Relaxed structures: Sr3HfTi2O9

Biaxial strain was applied to Sr3HfTi2O9 in the (001) plane. Positive strain is tensile. The atoms and the rest of the lattice relaxed, so that the only stress is the imposed one.

Sr3HfTi2O9 (P4/mmm), -1% biaxial strain in the (001) plane, relaxed in PBE (Quantum ESPRESSO):
{"group": "P4/mmm", "cell": {"a": 3.988, "c": 12.044}, "sites": [["Hf", "1d", 0.5, 0.5, 0.5], ["O", "1c", 0.5, 0.5, 0], ["O", "2e", 0, 0.5, 0.5], ["O", "2h", 0.5, 0.5, 0.3241], ["O", "4i", 0, 0.5, 0.1625], ["Sr", "1a", 0, 0, 0], ["Sr", "2g", 0, 0, 0.322], ["Ti", "2h", 0.5, 0.5, 0.1629]]}

Sr3HfTi2O9 (P4/mmm), +1% biaxial strain in the (001) plane, relaxed in PBE (Quantum ESPRESSO):
{"group": "P4/mmm", "cell": {"a": 4.069, "c": 11.917}, "sites": [["Hf", "1d", 0.5, 0.5, 0.5], ["O", "1c", 0.5, 0.5, 0], ["O", "2e", 0, 0.5, 0.5], ["O", "2h", 0.5, 0.5, 0.3239], ["O", "4i", 0, 0.5, 0.1625], ["Sr", "1a", 0, 0, 0], ["Sr", "2g", 0, 0, 0.3215], ["Ti", "2h", 0.5, 0.5, 0.1628]]}

Sr3HfTi2O9 (P4/mmm), +2% biaxial strain in the (001) plane, relaxed in PBE (Quantum ESPRESSO):
{"group": "P4/mmm", "cell": {"a": 4.109, "c": 11.861}, "sites": [["Hf", "1d", 0.5, 0.5, 0.5], ["O", "1c", 0.5, 0.5, 0], ["O", "2e", 0, 0.5, 0.5], ["O", "2h", 0.5, 0.5, 0.3239], ["O", "4i", 0, 0.5, 0.1626], ["Sr", "1a", 0, 0, 0], ["Sr", "2g", 0, 0, 0.3212], ["Ti", "2h", 0.5, 0.5, 0.1628]]}

Sr3HfTi2O9 (P4/mmm), +2% biaxial strain in the (001) plane, other dimensions held, relaxed in PBE (Quantum ESPRESSO):
{"group": "P4/mmm", "cell": {"a": 4.109, "c": 11.978}, "sites": [["Hf", "1d", 0.5, 0.5, 0.5], ["O", "1c", 0.5, 0.5, 0], ["O", "2e", 0, 0.5, 0.5], ["O", "2h", 0.5, 0.5, 0.3237], ["O", "4i", 0, 0.5, 0.1626], ["Sr", "1a", 0, 0, 0], ["Sr", "2g", 0, 0, 0.3209], ["Ti", "2h", 0.5, 0.5, 0.1629]]}
